Relaxed structures: Ga3AlAs3Sb

In Ga3AlAs3Sb, one Ga atom in 12 (site 3 of 3) was replaced by Si or Sn. All runs used one cell of 32 atoms, in which the atoms and the lattice relaxed.

Si substituting for Ga (site 3 of 3) in Ga3AlAs3Sb (P3m1), 1 in 12, relaxed in PBE (GPAW):
{"group": "P3m1", "cell": {"a": 8.315, "c": 13.553}, "sites": [["Al", "1b", "1/3", "2/3", 0.9906], ["Al", "3d", 0.3345, 0.1672, 0.986], ["As", "1a", 0, 0, 0.444], ["As", "1a", 0, 0, 0.925], ["As", "1b", "1/3", "2/3", 0.6867], ["As", "3d", 0.0016, 0.5008, 0.9324], ["As", "3d", 0.3272, 0.1636, 0.6901], ["As", "3d", 0.5006, 0.0012, 0.4459], ["Ga", "1a", 0, 0, 0.26], ["Ga", "1b", "1/3", "2/3", 0.5011], ["Ga", "3d", 0.0037, 0.5018, 0.7479], ["Ga", "3d", 0.3313, 0.1656, 0.5029], ["Ga", "3d", 0.5007, 0.0014, 0.2608], ["Sb", "1b", "1/3", "2/3", 0.188], ["Sb", "3d", 0.3326, 0.1663, 0.1846], ["Si", "1a", 0, 0, 0.7447]]}

Sn substituting for Ga (site 3 of 3) in Ga3AlAs3Sb (P3m1), 1 in 12, relaxed in PBE (GPAW):
{"group": "P3m1", "cell": {"a": 8.363, "c": 13.66}, "sites": [["Al", "1b", "1/3", "2/3", 0.9891], ["Al", "3d", 0.3368, 0.1684, 0.9904], ["As", "1a", 0, 0, 0.446], ["As", "1a", 0, 0, 0.9401], ["As", "1b", "1/3", "2/3", 0.688], ["As", "3d", 0.0001, 0.5001, 0.933], ["As", "3d", 0.0019, 0.5009, 0.4433], ["As", "3d", 0.3539, 0.177, 0.6838], ["Ga", "1a", 0, 0, 0.2616], ["Ga", "1b", "1/3", "2/3", 0.5024], ["Ga", "3d", 0.0009, 0.5005, 0.2601], ["Ga", "3d", 0.0035, 0.5017, 0.7487], ["Ga", "3d", 0.3363, 0.1681, 0.4988], ["Sb", "1b", "1/3", "2/3", 0.1857], ["Sb", "3d", 0.3333, 0.1666, 0.1873], ["Sn", "1a", 0, 0, 0.743]]}
